Relaxed structures: CrPS4

In CrPS4, every Cr atom was replaced by Mn or Ni. Each began in the structure of CrPS4, and the atoms and the lattice relaxed within its symmetry.

CrPS4 (C2/m), spin-polarized, relaxed in rVV10 (our DFT code):
{"group": "C2/m", "cell": {"a": 10.985, "b": 7.334, "c": 6.119, "beta": 92.1}, "sites": [["Cr", "4g", 0, 0.2541, 0], ["P", "4i", 0.2036, 0.5, 0.833], ["S", "4i", 0.1043, 0, 0.1952], ["S", "4i", 0.1293, 0.5, 0.1478], ["S", "8j", 0.1339, 0.2656, 0.6978]]}

CrPS4 (C2/m), spin-polarized, relaxed in optB88-vdW (SIESTA):
{"group": "C2/m", "cell": {"a": 11.038, "b": 7.294, "c": 6.122, "beta": 92.08}, "sites": [["Cr", "4g", 0, 0.2534, 0], ["P", "4i", 0.2051, 0.5, 0.837], ["S", "4i", 0.1019, 0, 0.1975], ["S", "4i", 0.1272, 0.5, 0.1531], ["S", "8j", 0.1345, 0.2618, 0.7002]]}

MnPS4 (C2/m), spin-polarized, unstable to distortion according to a learned potential, relaxed in r2SCAN+rVV10 (VASP):
{"group": "C2/m", "cell": {"a": 10.849, "b": 7.553, "c": 6.03, "beta": 90.83}, "sites": [["Mn", "4g", 0, 0.2575, 0], ["P", "4i", 0.2053, 0.5, 0.8377], ["S", "4i", 0.1072, 0, 0.2019], ["S", "4i", 0.1367, 0.5, 0.153], ["S", "8j", 0.1336, 0.2765, 0.6992]]}

NiPS4 (C2/m), spin-polarized, relaxed in r2SCAN+rVV10 (VASP):
{"group": "C2/m", "cell": {"a": 10.682, "b": 7.217, "c": 5.904, "beta": 90.51}, "sites": [["Ni", "4g", 0, 0.2572, 0], ["P", "4i", 0.2091, 0.5, 0.8409], ["S", "4i", 0.1011, 0, 0.194], ["S", "4i", 0.1245, 0.5, 0.156], ["S", "8j", 0.137, 0.264, 0.7082]]}

NiPS4 (C2/m), spin-polarized, relaxed in optB88-vdW (SIESTA) (doubtful):
{"group": "C2/m", "cell": {"a": 10.872, "b": 7.252, "c": 5.901, "beta": 91.04}, "sites": [["Ni", "4g", 0, 0.257, 0], ["P", "4i", 0.2116, 0.5, 0.8367], ["S", "4i", 0.0964, 0, 0.1971], ["S", "4i", 0.1227, 0.5, 0.1597], ["S", "8j", 0.1386, 0.2586, 0.7033]]}
